Relaxed structures: HfZrTi2O8

In HfZrTi2O8, every Ti atom was replaced by Si, Ge or Sn. Each began in the structure of HfZrTi2O8, and the atoms and the lattice relaxed within its symmetry.

HfZrSi2O8 (Pmmm), unstable to distortion according to a learned potential, relaxed in PBE:
{"group": "Pmmm", "cell": {"a": 2.983, "b": 6.507, "c": 6.646}, "sites": [["Hf", "1c", 0, 0, 0.5], ["O", "2o", 0.5, 0.3266, 0], ["O", "2p", 0.5, 0.2215, 0.5], ["O", "2q", 0, 0, 0.1993], ["O", "2r", 0, 0.5, 0.312], ["Si", "1e", 0, 0.5, 0], ["Si", "1h", 0.5, 0.5, 0.5], ["Zr", "1b", 0.5, 0, 0]]}

HfZrGe2O8 (Pmmm), held on the lattice of HfZrTi2O8, relaxed in PBE:
{"group": "Pmmm", "cell": {"a": 3.124, "b": 6.733, "c": 6.769}, "sites": [["Ge", "1e", 0, 0.5, 0], ["Ge", "1h", 0.5, 0.5, 0.5], ["Hf", "1c", 0, 0, 0.5], ["O", "2o", 0.5, 0.319, 0], ["O", "2p", 0.5, 0.2075, 0.5], ["O", "2q", 0, 0, 0.1959], ["O", "2r", 0, 0.5, 0.31], ["Zr", "1b", 0.5, 0, 0]]}
